Relaxed structures: InGaAs2

One point defect at a time was put into InGaAs2: Ga vacancy (site 2 of 2); As vacancy (next to 4 In); As-on-In antisite (site 2 of 2). The perfect cell has 32 atoms. Its lattice was held, and the atoms relaxed.

InGaAs2 (R3m), relaxed in PBE (GPAW):
{"group": "R3m", "cell": {"a": 4.224, "c": 41.46}, "sites": [["As", "3a", 0, 0, 0.0003], ["As", "3a", 0, 0, 0.2457], ["As", "3a", 0, 0, 0.5], ["As", "3a", 0, 0, 0.7544], ["Ga", "3a", 0, 0, 0.5603], ["Ga", "3a", 0, 0, 0.8146], ["In", "3a", 0, 0, 0.0644], ["In", "3a", 0, 0, 0.3101]]}

A neutral Ga vacancy (site 2 of 2) in InGaAs2 (R3m), 32-atom cell, relaxed in PBE (GPAW):
{"group": "R3m", "cell": {"a": 8.447, "c": 41.46}, "sites": [["As", "3a", 0, 0, 0.2327], ["As", "3a", 0, 0, 0.5016], ["As", "3a", 0, 0, 0.7545], ["As", "3a", 0, 0, 0.9998], ["As", "9b", 0.0001, 0.5001, 0.7553], ["As", "9b", 0.0033, 0.5016, 0.2458], ["As", "9b", 0.0033, 0.5016, 0.9986], ["As", "9b", 0.1712, 0.3424, 0.8357], ["Ga", "3a", 0, 0, 0.4412], ["Ga", "9b", 0.1669, 0.3337, 0.7753], ["Ga", "9b", 0.17, 0.34, 0.5186], ["In", "3a", 0, 0, 0.6892], ["In", "3a", 0, 0, 0.935], ["In", "9b", 0.0205, 0.5103, 0.9336], ["In", "9b", 0.1668, 0.3337, 0.024]]}

A neutral As vacancy (next to 4 In) in InGaAs2 (R3m), 32-atom cell, relaxed in PBE (GPAW):
{"group": "R3m", "cell": {"a": 8.447, "c": 41.46}, "sites": [["As", "3a", 0, 0, 0.2457], ["As", "3a", 0, 0, 0.5011], ["As", "3a", 0, 0, 0.7539], ["As", "9b", 0.0034, 0.5017, 0.7531], ["As", "9b", 0.1669, 0.3337, 0.8333], ["As", "9b", 0.1672, 0.3344, 0.3316], ["As", "9b", 0.1752, 0.3504, 0.5805], ["Ga", "3a", 0, 0, 0.1858], ["Ga", "3a", 0, 0, 0.4389], ["Ga", "9b", 0.0003, 0.5002, 0.4395], ["Ga", "9b", 0.1686, 0.3373, 0.5196], ["In", "3a", 0, 0, 0.6895], ["In", "3a", 0, 0, 0.9483], ["In", "9b", 0.0101, 0.5051, 0.6878], ["In", "9b", 0.1697, 0.3393, 0.267]]}

A neutral As-on-In antisite (site 2 of 2) in InGaAs2 (R3m), 32-atom cell, spin-polarized, relaxed in PBE (GPAW):
{"group": "R3m", "cell": {"a": 8.447, "c": 41.46}, "sites": [["As", "3a", 0, 0, 0.245], ["As", "3a", 0, 0, 0.5007], ["As", "3a", 0, 0, 0.7545], ["As", "3a", 0, 0, 0.9346], ["As", "3a", 0, 0, 0.999], ["As", "9b", 0.0001, 0.5001, 0], ["As", "9b", 0.1667, 0.3333, 0.0879], ["As", "9b", 0.1668, 0.3336, 0.8334], ["As", "9b", 0.1682, 0.3363, 0.5787], ["Ga", "3a", 0, 0, 0.1847], ["Ga", "3a", 0, 0, 0.44], ["Ga", "9b", 0.1668, 0.3335, 0.7729], ["Ga", "9b", 0.1674, 0.3348, 0.5179], ["In", "3a", 0, 0, 0.6901], ["In", "9b", 0.001, 0.5005, 0.6902], ["In", "9b", 0.003, 0.5015, 0.9361]]}
